Sb2SiWO8 (Pm)

The starting structure is that of SbAsO4 (P2_1/m), with As replaced by equal parts of Si and W in one ordered arrangement.

rev-vdW-DF2: plane-wave DFT (VASP), gave the structure
PBE0@PBE: hybrid DFT (GPAW), at the rev-vdW-DF2 geometry
r2SCAN: meta-GGA DFT (GPAW), at the rev-vdW-DF2 geometry

Computing times, on virtual CPUs of a shared server
Method | k-points | One run
rev-vdW-DF2 (VASP) | 5×4×5 | not given
r2SCAN (GPAW) | 5×4×5 | 15 min on 8 CPUs
PBE0@PBE (GPAW) | 3×2×3 | 4.9 min on 4 CPUs
One run is the wall time to compute the 12-atom cell from scratch, at fixed geometry with those k-points, plus any analysis of its bands, orbitals and charges, which differs between methods.

A machine-learned potential finds that this structure, once disturbed, distorts and gains at least 89 meV per atom. The PBE0@PBE k-mesh misses a band edge, which was reached by a step of 0.39 eV along the rev-vdW-DF2 bands. Spin-orbit coupling is left out of the properties listed below, though the crystal holds W.

{"space_group": "Pm (No. 6)", "abc_angstrom": [5.019, 6.966, 5.382], "angles": [90, 96.41, 90], "sites": [["O", "2c", 0.8446, 0.3103, 0.2804], ["O", "2c", 0.1968, 0.1951, 0.7347], ["O", "1b", 0.8035, 0.5, 0.7745], ["O", "1a", 0.1621, 0, 0.1762], ["O", "1b", 0.3415, 0.5, 0.0553], ["O", "1a", 0.6122, 0, 0.9847], ["Si", "1a", 0.2828, 0, 0.9016], ["Sb", "1b", 0.1857, 0.5, 0.6585], ["Sb", "1a", 0.8247, 0, 0.329], ["W", "1b", 0.7047, 0.5, 0.09]]}

Band gap (eV): rev-vdW-DF2 gives 1.96, PBE0@PBE gives 4.12, r2SCAN gives 2.23
Formation energy (eV/atom): rev-vdW-DF2 gives −1.962
Volume per atom (Å³): rev-vdW-DF2 gives 15.58
Harmonic-mean hole mass (m_e): rev-vdW-DF2 gives 1.63

In rev-vdW-DF2 the gap is indirect; the valence edge is mainly O p.